Monoclinic CuMn2SbSe4 from first principles

CuMn2SbSe4 was derived from CuMn2BiSe4 (Cm; itself made from CdMnTe2 by substitution) by replacing Bi by Sb.

Method
We optimised the atoms and lattice with plane-wave PBEsol in VASP, keeping the symmetry. We then ran LDA (GPAW) on the result. For comparison we relaxed it with the machine-learned potential MACE-MPA-0+D3(BJ).

Computing times, on virtual CPUs of a shared server
Method | k-points | One run
PBEsol (VASP) | 6×6×4 | not given
LDA (GPAW) | 6×6×4 | 4.5 min on 4 CPUs
mBJ (VASP) | 6×6×4 | not given
MACE-MPA-0+D3(BJ) | n/a | under 1 s on 1 CPU
One run is the wall time to compute the 8-atom cell from scratch, at fixed geometry with those k-points, plus any analysis of its bands, orbitals and charges, which differs between methods.

A machine-learned potential finds that this structure, once disturbed, distorts and gains at least 16 meV per atom. The formation energy's elemental references include antiferromagnetic fcc Mn. Bulk CuMn2SbSe4 was computed with one antiparallel order, which can lower its symmetry. At its relaxed geometry under PBEsol, the parallel order ends about 240 meV per magnetic atom higher, and no other order was tried.

Structure
The crystal is monoclinic (Cm). Its primitive cell in JSON:
{"lattice_angstrom": [[-2.044, 6.9125, -0.0566], [2.044, 6.9125, -0.0566], [0.0, -0.3765, -6.5789]], "species": ["Mn", "Mn", "Cu", "Se", "Se", "Se", "Se", "Sb"], "fractional": [[0.2713, 0.2713, 0.731], [0.7311, 0.7311, 0.1931], [0.9982, 0.9982, 0.0439], [0.8332, 0.8332, 0.9018], [0.0925, 0.0925, 0.7446], [0.288, 0.288, 0.3675], [0.5509, 0.5509, 0.2004], [0.4849, 0.4849, 0.5678]]}

Stability
At 0 K, MACE-MPA-0+D3(BJ) finds a vibration that is very soft or unstable.

Properties
Method | Band gap (eV) | Formation energy (eV/atom) | Volume per atom (Å³)
PBEsol | 0.21 | −0.190 | 23.25
MACE-MPA-0+D3(BJ) | n/a | −0.277 | 23.37
LDA | 0.12 | n/a | n/a